Hexagonal LiZnC12 from first principles

This crystal was built from LiMgC12 (P6/mmm; itself made from LiC6 by substitution) by replacing Mg by Zn.

Method
PBE: plane-wave DFT, gave the structure
PET-MAD-S 1.6: machine-learned potential, relaxed for itself

Computing times, on virtual CPUs of a shared Intel Xeon (Granite Rapids) server
Method | k-points | One run
PBE | 8×8×4 | 79 s on 1 CPU
PET-MAD-S 1.6 | n/a | under 1 s on 1 CPU
One run is the wall time to compute the 14-atom cell from scratch, at fixed geometry with those k-points, plus any analysis of its bands, orbitals and charges, which differs between methods.

An atom moved by 1.0 Å as the cell relaxed, so its bonds may not be those that it was built with. The cell's proportions changed by 59% as it relaxed. A machine-learned potential finds that this structure, once disturbed, distorts and gains at least 8 meV per atom. The density of states is a broadened average over interpolated bands, and can be 20% or more from the value at the Fermi level itself. The formation energy's elemental references include diamond-cubic C.

Structure
The crystal is hexagonal (P6/mmm). Its primitive cell in POSCAR format:
LiZnC12
1.0
4.2962 0 0
-2.1481 3.7206 0
0 0 11.7935
Li C Zn
1 12 1
Direct
0 0 0.5
0 0.3333 0.3382
0.6667 0.6667 0.3382
0.3333 0 0.3382
0 0.6667 0.3382
0.3333 0.3333 0.3382
0.6667 0 0.3382
0 0.3333 0.6618
0.6667 0.6667 0.6618
0.3333 0 0.6618
0 0.6667 0.6618
0.3333 0.3333 0.6618
0.6667 0 0.6618
0 0 0

Stability
At 0 K, PBE finds almost no stiffness against one strain.

Properties
Property | PBE | PET-MAD-S 1.6
Formation energy (eV/atom) | −0.050 | −0.013
Volume per atom (Å³) | 13.47 | 12.44
Density of states within 0.4 eV of E_F (states/eV per atom) | 0.13 | n/a
Highest phonon at Γ (cm⁻¹) | 1387 | 1224

It has no band gap in PBE, and the states at the Fermi level are mainly C p. The tight-binding model GFN1-xTB has no result, as it relaxes the parent to another structure.